CaCu2GeSe4 (I-4)

CaCu2GeSe4 was derived from CaCu2SnSe4 (I-4; itself made from Cu2ZnSnS4 by substitution) by replacing Sn by Ge.

Structure relaxed by PBEsol in the program VASP. Relaxed separately: the machine-learned potential MACE-MPA-0.

Computing times, on virtual CPUs of a shared server
Method | k-points | One run
PBEsol (VASP) | 9×9×9 | 3.6 min on 6 CPUs
MACE-MPA-0 | n/a | under 1 s on 1 CPU
One run is the wall time to compute the 8-atom cell from scratch, at fixed geometry with those k-points, plus any analysis of its bands, orbitals and charges, which differs between methods.

Band gap (eV): PBEsol gives 0.26
Formation energy (eV/atom): PBEsol gives −0.556, MACE-MPA-0 gives −0.585
Volume per atom (Å³): PBEsol gives 23.99, MACE-MPA-0 gives 25.13
Bulk modulus (GPa): MACE-MPA-0 gives 48

The PBEsol gap is so narrow that the bands may be crossed or inverted.

At 0 K, MACE-MPA-0 finds no imaginary vibration in a supercell of 64 atoms.

The crystal is tetragonal, I-4 (No. 82), with a = 5.686 Å, c = 11.871 Å. Its sites are Ca 2d (1/2, 0, 1/4); Cu 2a (0, 0, 0), 2c (0, 1/2, 1/4); Se 8g (0.221, 0.281, 0.1126); Ge 2b (0, 0, 1/2). Ca has 4 Se at 2.78 Å; Cu has 4 Se at 2.41 to 2.43 Å; Ge has 4 Se at 2.42 Å.